Relaxed structures: GaAl4N5

Films of GaAl4N5 with (100) faces were cut to different thicknesses. Each has the bulk's composition, and bare surfaces. Indices refer to the conventional cell of the ordered crystal (C2/m). On the cubic axes of the simpler crystal in which Al and Ga aren't told apart, (100) is of the type {211}. The in-plane lattice was held at the bulk's, and all atoms relaxed.

The (100) surface of GaAl4N5 (C2/m), 4.2 Å film, relaxed in PBE (VASP):
10
Lattice="7.1252 0 0 0 2.9071 0 0 0 16.4039" pbc="T T F"
Al 7.107 1.454 6.638
N 3.684 1.454 6.857
N 0.928 0 6.95
Al 4.574 0 7.514
Ga 2.374 1.454 8.202
N 5.937 1.454 8.202
Al 0.174 0 8.89
N 3.82 0 9.454
N 1.064 1.454 9.547
Al 4.766 1.454 9.766

The (100) surface of GaAl4N5 (C2/m), 8.4 Å film, relaxed in PBE (VASP):
20
Lattice="7.1252 0 0 0 2.9071 0 0 0 20.601" pbc="T T F"
N 3.993 1.454 6.539
Al 0.116 1.454 6.812
N 1.131 0 7.278
Al 4.745 0 7.398
Ga 2.588 1.454 7.809
N 6.035 1.454 8.223
Al 0.062 0 9.118
N 3.618 0 9.072
N 1.176 1.454 9.921
Al 4.728 1.454 9.971
Al 2.394 0 10.63
N 5.945 0 10.68
N 3.504 1.454 11.529
Al 7.06 1.454 11.483
N 1.086 0 12.378
Ga 4.534 0 12.791
Al 2.377 1.454 13.202
N 5.991 1.454 13.323
Al 7.006 0 13.789
N 3.129 0 14.062

The (100) surface of GaAl4N5 (C2/m), 12.6 Å film, relaxed in PBE (VASP):
30
Lattice="7.1252 0 0 0 2.9071 0 0 0 24.798" pbc="T T F"
N 3.985 1.454 6.559
Al 0.092 1.454 6.845
N 1.109 0 7.268
Al 4.717 0 7.377
Ga 2.569 1.454 7.823
N 6.019 1.454 8.249
N 3.613 0 9.077
Al 0.06 0 9.155
N 1.173 1.454 9.913
Al 4.737 1.454 9.893
Al 2.374 0 10.647
N 5.95 0 10.699
N 3.517 1.454 11.53
Al 0.017 1.454 11.605
N 1.185 0 12.399
Ga 4.748 0 12.399
Al 2.353 1.454 13.193
N 5.978 1.454 13.268
N 3.546 0 14.099
Al 7.122 0 14.151
N 1.198 1.454 14.885
Al 4.758 1.454 14.905
Al 2.31 0 15.643
N 5.882 0 15.721
N 3.476 1.454 16.549
Ga 6.927 1.454 16.975
Al 4.779 0 17.421
N 1.261 0 17.53
Al 2.279 1.454 17.953
N 5.51 1.454 18.239

The (100) surface of GaAl4N5 (C2/m), 16.8 Å film, relaxed in PBE (VASP):
40
Lattice="7.1252 0 0 0 2.9071 0 0 0 28.9951" pbc="T T F"
N 3.979 1.454 6.561
Al 0.09 1.454 6.843
N 1.107 0 7.27
Al 4.714 0 7.379
Ga 2.566 1.454 7.826
N 6.019 1.454 8.249
N 3.612 0 9.079
Al 0.06 0 9.15
N 1.173 1.454 9.913
Al 4.735 1.454 9.894
Al 2.374 0 10.653
N 5.95 0 10.698
N 3.518 1.454 11.533
Al 0.017 1.454 11.591
N 1.185 0 12.4
Ga 4.741 0 12.403
Al 2.365 1.454 13.219
N 5.985 1.454 13.268
Al 0.016 0 14.084
N 3.535 0 14.1
N 1.209 1.454 14.895
Al 4.729 1.454 14.911
N 5.884 0 15.727
Al 2.38 0 15.776
Ga 0.004 1.454 16.593
N 3.559 1.454 16.595
Al 4.727 0 17.404
N 1.227 0 17.462
Al 2.37 1.454 18.342
N 5.92 1.454 18.297
Al 0.009 0 19.101
N 3.571 0 19.082
Al 4.684 1.454 19.845
N 1.132 1.454 19.916
N 5.851 0 20.746
Ga 2.178 0 21.17
Al 0.03 1.454 21.616
N 3.638 1.454 21.725
Al 4.654 0 22.152
N 0.765 0 22.434
